Orthorhombic KLaTi2O6 from first principles

This crystal was modelled from KLaZr2O6 (Pmm2; itself made from BaTiO3 by substitution) by replacing Zr by Ti.

How was it computed?
The geometry is from PBE (VASP, 520 eV cutoff) under symmetry constraints. Values from the machine-learned potential SevenNet-0 follow a separate relaxation.

Computing times, on virtual CPUs of a shared server
Method | k-points | One run
PBE (VASP) | 6×3×6 | 3.1 min on 1 CPU
SevenNet-0 | n/a | under 1 s on 1 CPU
One run is the wall time to compute the 10-atom cell from scratch, at fixed geometry with those k-points, plus any analysis of its bands, orbitals and charges, which differs between methods.

Where are the atoms?
The crystal is orthorhombic, Pmm2 (No. 25), with a = 3.926 Å, b = 7.856 Å, c = 4.001 Å. Its sites are O 2h (1/2, 0.271, 0.940), 1a (0, 0, 0.930), 2g (0, 0.272, 0.444), 1b (0, 1/2, 0.960); K 1c (1/2, 0, 0.417); Ti 2g (0, 0.244, 0.905); La 1d (1/2, 1/2, 0.395).

What does the calculation predict?
Property | PBE | SevenNet-0
Band gap (eV) | 2.13 | n/a
Formation energy (eV/atom) | −3.070 | −3.094
Volume per atom (Å³) | 12.34 | 12.37
Bulk modulus (GPa) | n/a | 112

In PBE the gap is indirect; the valence edge is mainly O p; the conduction edge is mainly Ti d.

What has been measured?
A sample of this composition has been made, with a cell that fits Pm-3m (Daniels et al., 2018).

What is known of its stability?
At 0 K, SevenNet-0 finds it unstable, with imaginary vibration in a supercell of 40 atoms (down to 26i cm⁻¹).